Relaxed structures: MnFe3

Films of MnFe3 with (010) faces were cut to different thicknesses. Each has the bulk's composition, and bare surfaces. Indices refer to the conventional cell of the ordered crystal (Cmmm). On the cubic axes of the simpler crystal in which Mn and Fe aren't told apart, (010) is of the type {110}. The in-plane lattice was held at the bulk's, and all atoms relaxed.

MnFe3 (Cmmm), spin-polarized, relaxed in PBEsol (VASP):
{"group": "Cmmm", "cell": {"a": 2.767, "b": 3.925, "c": 7.925}, "sites": [["Fe", "2d", 0, 0, 0.5], ["Fe", "4l", 0, 0.5, 0.2486], ["Mn", "2a", 0, 0, 0]]}

The (010) surface of MnFe3 (Cmmm), 3.9 Å film, spin-polarized, relaxed in PBEsol (VASP) (doubtful):
8
Lattice="7.9252 0 0 0 2.7666 0 0 0 14.9628" pbc="T T F"
Fe 1.988 0 6.485
Fe 5.937 0 6.485
Fe 3.963 1.383 6.514
Mn 0 1.383 6.657
Mn 0 0 8.306
Fe 3.963 0 8.449
Fe 1.988 1.383 8.477
Fe 5.937 1.383 8.477

The (010) surface of MnFe3 (Cmmm), 5.9 Å film, spin-polarized, relaxed in PBEsol (VASP) (doubtful):
12
Lattice="7.9252 0 0 0 2.7666 0 0 0 16.9256" pbc="T T F"
Fe 1.98 0 6.489
Fe 5.945 0 6.489
Fe 3.963 1.383 6.481
Mn 0 1.383 6.574
Mn 0 0 8.463
Fe 3.963 0 8.463
Fe 1.997 1.383 8.463
Fe 5.928 1.383 8.463
Fe 1.98 0 10.436
Fe 5.945 0 10.436
Mn 0 1.383 10.351
Fe 3.963 1.383 10.445

The (010) surface of MnFe3 (Cmmm), 7.9 Å film, spin-polarized, relaxed in PBEsol (VASP) (doubtful):
16
Lattice="7.9252 0 0 0 2.7666 0 0 0 18.8885" pbc="T T F"
Fe 2.001 0 6.449
Fe 5.925 0 6.449
Fe 3.963 1.383 6.482
Mn 0 1.383 6.664
Mn 0 0 8.442
Fe 3.963 0 8.448
Fe 1.989 1.383 8.445
Fe 5.936 1.383 8.445
Fe 1.989 0 10.443
Fe 5.936 0 10.443
Mn 0 1.383 10.447
Fe 3.963 1.383 10.441
Mn 0 0 12.225
Fe 3.963 0 12.407
Fe 2.001 1.383 12.44
Fe 5.925 1.383 12.44
